Nb2VCN2 (Cm)

The starting structure is that of NbN (P-6m2), with 1/3 of the Nb replaced by V and 1/3 of the N replaced by C in one ordered arrangement.

Method
We optimised the atoms and lattice with plane-wave PBEsol, keeping the symmetry. For comparison we relaxed it with the machine-learned potential PET-OMat-S.

Computing times, on virtual CPUs of a shared AMD EPYC server
Method | k-points | One run
PBEsol | 14×14×7 | 89 s on 1 CPU
r2SCAN | 14×14×7 | 2.7 min on 1 CPU
HSE06 | 11×11×6 | 80 s on 4 CPUs
PET-OMat-S | n/a | under 1 s on 1 CPU
PBEsol+DMFT (w2dynamics) | 12×12×6 | not given
One run is the wall time to compute the 6-atom cell from scratch, at fixed geometry with those k-points, plus any analysis of its bands, orbitals and charges, which differs between methods. DMFT's k-points and times are for primitive cells, which can have fewer atoms, and one run covers its bands and all the iterations of its loop.

The formation energy's elemental references include diamond-cubic C. The plasma energy is the unscreened one, from the bands' slopes on the Fermi surface, which was sampled on a fine grid of its own, and not on the k-mesh. It is not the plasmon's energy, which is shifted by transitions between bands. Among metals that have been measured, Drude fits to optical data mostly come within 10% of such values for simple and noble metals. They are up to about 40% lower for transition metals and their compounds, and lower still for strongly correlated ones. The mean over directions is a root mean square. The resistivity is only the part that phonons cause in a perfect, ordered crystal, by the Boltzmann equation with harmonic phonons and no thermal expansion. In tests, half of 74 compounds measured 1.1 to 2 times r2SCAN's value, or 1.2 to 2.1 times PBEsol's, in part from their defects. A quarter measured more, carbides often several times as much, and a few about a third less than was computed. The mean over directions is the inverse of the mean conductivity, and is near a polycrystal's value.

Structure
data_Nb2VCN2
_symmetry_space_group_name_H-M 'Cm'
_symmetry_Int_Tables_number 8
_cell_length_a 7.51
_cell_length_b 2.911
_cell_length_c 5.715
_cell_angle_alpha 90
_cell_angle_beta 103.18
_cell_angle_gamma 90
loop_
_atom_site_label
_atom_site_fract_x
_atom_site_fract_y
_atom_site_fract_z
C1 0.4486 0 0.1245
N1 0.11 0 0.7681
N2 0.7747 0 0.4436
V1 0.0546 0 0.3867
Nb1 0.3885 0 0.7141
Nb2 0.7236 0 0.063

Properties
Formation energy (eV/atom): PBEsol gives −0.945, PET-OMat-S gives −0.845
Volume per atom (Å³): PBEsol gives 10.14, PET-OMat-S gives 10.53
Resistivity from phonons at 300 K (mean over directions), in μΩ cm: PBEsol gives 28
Drude plasma energy (mean over directions), in eV: PBEsol gives 3.33

It has no band gap in PBEsol, and the states at the Fermi level are mainly Nb d and V d. It has none in HSE06 either. r2SCAN in a DFT program disagrees on the resistivity from phonons at 300 K (mean over directions), giving 36 μΩ cm. Dynamical mean-field theory (PBEsol+DMFT in w2dynamics; U = 3.1 eV and J = 0.48 eV on Nb d; U = 5.8 eV and J = 0.64 eV on V d; a static U of 6 eV on N p) describes the paramagnet at 600 K. Such results depend on U and J, and some true Mott insulators stay metals. The paramagnet is a Fermi liquid. It has a mass enhancement of 1.2 and no large unscreened d moment.

Stability
At 0 K, PBEsol finds no imaginary vibration in a supercell of 300 atoms.